Relaxed structures: LaB4C4

In LaB4C4, every B atom was replaced by Si or Ge. Each began in the structure of LaB4C4, and the atoms and the lattice relaxed within its symmetry.

LaB4C4 (P-6m2), relaxed in PBEsol+D3(BJ) (GPAW):
{"group": "P-6m2", "cell": {"a": 5.377, "c": 4.533}, "sites": [["B", "1d", "1/3", "2/3", 0.5], ["B", "3k", 0.3389, 0.1694, 0.5], ["C", "1f", "2/3", "1/3", 0.5], ["C", "3k", 0.1661, 0.3323, 0.5], ["La", "1a", 0, 0, 0]]}

LaB4C4 (P-6m2), relaxed in N12 (VASP):
{"group": "P-6m2", "cell": {"a": 5.353, "c": 4.579}, "sites": [["B", "1d", "1/3", "2/3", 0.5], ["B", "3k", 0.3382, 0.1691, 0.5], ["C", "1f", "2/3", "1/3", 0.5], ["C", "3k", 0.1662, 0.3324, 0.5], ["La", "1a", 0, 0, 0]]}

LaSi4C4 (P-6m2), unstable to distortion according to a learned potential, relaxed in PBEsol (Quantum ESPRESSO):
{"group": "P-6m2", "cell": {"a": 6.252, "c": 4.812}, "sites": [["C", "1f", "2/3", "1/3", 0.5], ["C", "3k", 0.1645, 0.329, 0.5], ["La", "1a", 0, 0, 0], ["Si", "1d", "1/3", "2/3", 0.5], ["Si", "3k", 0.3417, 0.1709, 0.5]]}

LaSi4C4 (P-6m2), unstable to distortion according to a learned potential, relaxed in PBEsol+D3(BJ) (GPAW):
{"group": "P-6m2", "cell": {"a": 6.249, "c": 4.694}, "sites": [["C", "1f", "2/3", "1/3", 0.5], ["C", "3k", 0.1646, 0.3292, 0.5], ["La", "1a", 0, 0, 0], ["Si", "1d", "1/3", "2/3", 0.5], ["Si", "3k", 0.3426, 0.1713, 0.5]]}

LaSi4C4 (P-6m2), unstable to distortion according to a learned potential, relaxed in N12 (VASP):
{"group": "P-6m2", "cell": {"a": 6.19, "c": 4.823}, "sites": [["C", "1f", "2/3", "1/3", 0.5], ["C", "3k", 0.1651, 0.3303, 0.5], ["La", "1a", 0, 0, 0], ["Si", "1d", "1/3", "2/3", 0.5], ["Si", "3k", 0.3408, 0.1704, 0.5]]}

LaGe4C4 (P-6m2), unstable to distortion according to a learned potential, relaxed in PBEsol (Quantum ESPRESSO):
{"group": "P-6m2", "cell": {"a": 6.528, "c": 4.731}, "sites": [["C", "1f", "2/3", "1/3", 0.5], ["C", "3k", 0.1646, 0.3292, 0.5], ["Ge", "1d", "1/3", "2/3", 0.5], ["Ge", "3k", 0.3427, 0.1714, 0.5], ["La", "1a", 0, 0, 0]]}

LaGe4C4 (P-6m2), unstable to distortion according to a learned potential, relaxed in PBEsol+D3(BJ) (GPAW):
{"group": "P-6m2", "cell": {"a": 6.555, "c": 4.579}, "sites": [["C", "1f", "2/3", "1/3", 0.5], ["C", "3k", 0.1647, 0.3294, 0.5], ["Ge", "1d", "1/3", "2/3", 0.5], ["Ge", "3k", 0.3438, 0.1719, 0.5], ["La", "1a", 0, 0, 0]]}

LaGe4C4 (P-6m2), unstable to distortion according to a learned potential, relaxed in N12 (VASP):
{"group": "P-6m2", "cell": {"a": 6.492, "c": 4.784}, "sites": [["C", "1f", "2/3", "1/3", 0.5], ["C", "3k", 0.1649, 0.3297, 0.5], ["Ge", "1d", "1/3", "2/3", 0.5], ["Ge", "3k", 0.3423, 0.1711, 0.5], ["La", "1a", 0, 0, 0]]}
